Relaxed structures: Sc2InAl2N5

In Sc2InAl2N5, every In atom was replaced by Ga or Y. Each began in the structure of Sc2InAl2N5, and the atoms and the lattice relaxed within its symmetry.

Sc2InAl2N5 (R-3m), relaxed in PBEsol (VASP):
{"group": "R-3m", "cell": {"a": 3.077, "c": 37.746}, "sites": [["Al", "6c", 0, 0, 0.4009], ["In", "3a", 0, 0, 0], ["N", "3b", 0, 0, 0.5], ["N", "6c", 0, 0, 0.0973], ["N", "6c", 0, 0, 0.2951], ["Sc", "6c", 0, 0, 0.2014]]}

Sc2InAl2N5 (R-3m), relaxed in LDA (CP2K):
{"group": "R-3m", "cell": {"a": 3.051, "c": 37.459}, "sites": [["Al", "6c", 0, 0, 0.4011], ["In", "3a", 0, 0, 0], ["N", "3b", 0, 0, 0.5], ["N", "6c", 0, 0, 0.0975], ["N", "6c", 0, 0, 0.2948], ["Sc", "6c", 0, 0, 0.2013]]}

Sc2GaAl2N5 (R-3m), relaxed in LDA (CP2K):
{"group": "R-3m", "cell": {"a": 2.992, "c": 36.567}, "sites": [["Al", "6c", 0, 0, 0.398], ["Ga", "3a", 0, 0, 0], ["N", "3b", 0, 0, 0.5], ["N", "6c", 0, 0, 0.0951], ["N", "6c", 0, 0, 0.2997], ["Sc", "6c", 0, 0, 0.2025]]}

Sc2YAl2N5 (R-3m), relaxed in LDA (CP2K):
{"group": "R-3m", "cell": {"a": 3.095, "c": 37.461}, "sites": [["Al", "6c", 0, 0, 0.4016], ["N", "3b", 0, 0, 0.5], ["N", "6c", 0, 0, 0.0981], ["N", "6c", 0, 0, 0.2945], ["Sc", "6c", 0, 0, 0.2011], ["Y", "3a", 0, 0, 0]]}

Sc2GaAl2N5 (R-3m), held on the lattice of Sc2InAl2N5, relaxed in PBEsol (VASP):
{"group": "R-3m", "cell": {"a": 3.077, "c": 37.746}, "sites": [["Al", "6c", 0, 0, 0.398], ["Ga", "3a", 0, 0, 0], ["N", "3b", 0, 0, 0.5], ["N", "6c", 0, 0, 0.0952], ["N", "6c", 0, 0, 0.2997], ["Sc", "6c", 0, 0, 0.2024]]}

Sc2GaAl2N5 (R-3m), held on the lattice of Sc2InAl2N5, relaxed in LDA (CP2K):
{"group": "R-3m", "cell": {"a": 3.051, "c": 37.458}, "sites": [["Al", "6c", 0, 0, 0.3981], ["Ga", "3a", 0, 0, 0], ["N", "3b", 0, 0, 0.5], ["N", "6c", 0, 0, 0.0954], ["N", "6c", 0, 0, 0.2996], ["Sc", "6c", 0, 0, 0.2023]]}
